Relaxed structures: SrCaCu2O4

One point defect at a time was put into SrCaCu2O4: Sr vacancy; Cu-on-Sr antisite. The perfect cell has 32 atoms. Its lattice was held, and the atoms relaxed.

SrCaCu2O4 (I4/mmm), relaxed in PBE (Quantum ESPRESSO):
{"group": "I4/mmm", "cell": {"a": 5.539, "c": 6.696}, "sites": [["Ca", "2a", 0, 0, 0], ["Cu", "4d", 0, 0.5, 0.25], ["O", "8f", 0.25, 0.25, 0.25], ["Sr", "2b", 0, 0, 0.5]]}

A neutral Sr vacancy in SrCaCu2O4 (I4/mmm), 32-atom cell, relaxed in PBE (Quantum ESPRESSO):
{"group": "I4/mmm", "cell": {"a": 7.833, "c": 13.392}, "sites": [["Ca", "4c", 0, 0.5, 0], ["Ca", "4e", 0, 0, 0.2689], ["Cu", "16m", 0.2457, 0.2457, 0.3845], ["O", "16n", 0, 0.2527, 0.1205], ["O", "16n", 0, 0.2551, 0.3697], ["Sr", "2a", 0, 0, 0], ["Sr", "4d", 0, 0.5, 0.25]]}

A neutral Cu-on-Sr antisite in SrCaCu2O4 (I4/mmm), 32-atom cell, relaxed in PBE (Quantum ESPRESSO):
{"group": "I4/mmm", "cell": {"a": 7.833, "c": 13.392}, "sites": [["Ca", "4c", 0, 0.5, 0], ["Ca", "4e", 0, 0, 0.2635], ["Cu", "2b", 0, 0, 0.5], ["Cu", "16m", 0.2489, 0.2489, 0.3802], ["O", "16n", 0, 0.2443, 0.3799], ["O", "16n", 0, 0.2537, 0.1245], ["Sr", "2a", 0, 0, 0], ["Sr", "4d", 0, 0.5, 0.25]]}
